Crystal record: Ni3PdPt4Pb4 (Cm)

Ni3PdPt4Pb4 was modelled from PdPtSn (P21/m) by replacing 75% of the Pd by Ni in an ordered pattern, then replacing Sn by Pb.

r2SCAN: meta-GGA DFT (VASP), gave the structure
PBEsol: plane-wave DFT (GPAW), relaxed for itself
SevenNet-l3i5: machine-learned potential, relaxed for itself

Computing times, on virtual CPUs of a shared Intel Xeon server
Method | k-points | One run
r2SCAN (VASP) | 6×6×5 | not given
r2SCAN (GPAW) | 6×6×5 | 12 min on 8 CPUs
PBEsol (GPAW) | 6×6×5 | 10 min on 8 CPUs
SevenNet-l3i5 | n/a | under 1 s on 1 CPU
One run is the wall time to compute the 12-atom cell from scratch, at fixed geometry with those k-points, plus any analysis of its bands, orbitals and charges, which differs between methods.

To within 0.02 Å, the relaxed crystal has the higher symmetry Fmm2. The relaxed crystal lies within 0.1 Å of the higher symmetry I4mm. In a test of crystals so near a higher symmetry, about one in twenty had stopped over 1 meV per atom short of its minimum. The properties listed below are for a state with no moment on Ni. The density of states is a broadened average over interpolated bands, and can be 20% or more from the value at the Fermi level itself.

The crystal is monoclinic (Cm). Its primitive cell in fractional coordinates:
a, b, c = 5.659, 5.659, 7.76 Å; α, β, γ = 111.3°, 111.3°, 90.14°
Ni 0.3699 0.6205 0.2403
Ni 0.8705 0.1199 0.2403
Ni 0.1258 0.8758 0.7526
Pd 0.6409 0.3909 0.7811
Pb 0.665 0.9153 0.8302
Pb 0.1653 0.415 0.8302
Pb 0.843 0.593 0.1856
Pb 0.3324 0.0824 0.1649
Pt 0.2464 0.4975 0.494
Pt 0.7475 0.9964 0.494
Pt 0.2465 0.9965 0.4939
Pt 0.7466 0.4966 0.4928

At 0 K, SevenNet-l3i5 finds no imaginary vibration in a supercell of 48 atoms.

Property | r2SCAN | PBEsol | SevenNet-l3i5
Formation energy (eV/atom) | −0.055 | −0.056 | −0.019
Volume per atom (Å³) | 17.76 | 17.29 | 18.36
Bulk modulus (GPa) | n/a | n/a | 124
Density of states within 0.4 eV of E_F (states/eV per atom) | 0.73 | 0.74 | n/a

It has no band gap in r2SCAN, and the states at the Fermi level are mainly Ni d and Pt d.